Orthorhombic V2PBr from first principles

The starting structure is that of VSe (P6_3/mmc), with Se replaced by equal parts of P and Br in one ordered arrangement.

How was it computed?
PBE: plane-wave DFT (our DFT code), gave the structure
r2SCAN: meta-GGA DFT (our DFT code), at the PBE geometry
LDA: plane-wave DFT (GPAW), at the PBE geometry

Computing times, on virtual CPUs of a shared Intel Xeon (Granite Rapids) server
Method | k-points | One run
PBE (our DFT code) | 11×6×7 | 90 s on 6 CPUs
LDA (GPAW) | 11×6×7 | not given
r2SCAN (our DFT code) | 11×6×7 | 2.1 min on 4 CPUs
HSE06 (our DFT code) | 6×4×4 | 3.1 min on 8 CPUs
One run is the wall time to compute the 8-atom cell from scratch, at fixed geometry with those k-points, plus any analysis of its bands, orbitals and charges, which differs between methods.

The density of states is a broadened average over interpolated bands, and can be 20% or more from the value at the Fermi level itself. The formation energy's elemental references include the Br2 molecule and orthorhombic P. Bulk V2PBr was computed with one antiparallel order, which can lower its symmetry. At its relaxed geometry under PBE, the parallel order ends about 145 meV per magnetic atom higher, and no other order was tried.

Where are the atoms?
The crystal is orthorhombic (Amm2). Its 8-atom cell in POSCAR format:
V2PBr
1.0
-3.7404 0 0
0 0 -6.352
0 -6.0802 0
P V Br
2 4 2
Direct
0.5 0.5 0.8422
0 0.5 0.3422
0 0.6885 0.9946
0 0.3115 0.9946
0.5 0.6885 0.4946
0.5 0.3115 0.4946
0 0 0.6686
0.5 0 0.1686

What is known of its stability?
The machine-learned potential PET-OMat-S relaxes the crystal into a higher symmetry, or very nearly so.

What does the calculation predict?
Property | Method and value
Band gap (eV) | PBE gives 0.00, r2SCAN gives 0.56, LDA gives 0.00
Formation energy (eV/atom) | PBE gives −0.385
Volume per atom (Å³) | PBE gives 18.06
Density of states within 0.4 eV of E_F (states/eV per atom) | PBE gives 0.64, LDA gives 0.91

It has no band gap in PBE, and the states at the Fermi level are mainly V d.